Relaxed structures: Ti3Co3GeSi2

In Ti3Co3GeSi2 at 12 GPa, every Co atom was replaced by Ni, Pd or Ir. Each began in the structure of Ti3Co3GeSi2, and the atoms and the lattice relaxed at 12 GPa within its symmetry.

Ti3Ni3GeSi2 (P-62m), at 12 GPa, relaxed in PBEsol (VASP):
{"group": "P-62m", "cell": {"a": 5.952, "c": 3.615}, "sites": [["Ge", "1b", 0, 0, 0.5], ["Ni", "3f", 0, 0.7473, 0], ["Si", "2c", "1/3", "2/3", 0], ["Ti", "3g", 0, 0.4284, 0.5]]}

Ti3Pd3GeSi2 (P-62m), at 12 GPa, relaxed in PBEsol (VASP):
{"group": "P-62m", "cell": {"a": 6.296, "c": 3.657}, "sites": [["Ge", "1b", 0, 0, 0.5], ["Pd", "3f", 0, 0.7381, 0], ["Si", "2c", "1/3", "2/3", 0], ["Ti", "3g", 0, 0.4168, 0.5]]}

Ti3Ir3GeSi2 (P-62m), at 12 GPa, relaxed in PBEsol (VASP):
{"group": "P-62m", "cell": {"a": 6.183, "c": 3.781}, "sites": [["Ge", "1b", 0, 0, 0.5], ["Ir", "3f", 0, 0.7436, 0], ["Si", "2c", "1/3", "2/3", 0], ["Ti", "3g", 0, 0.4277, 0.5]]}
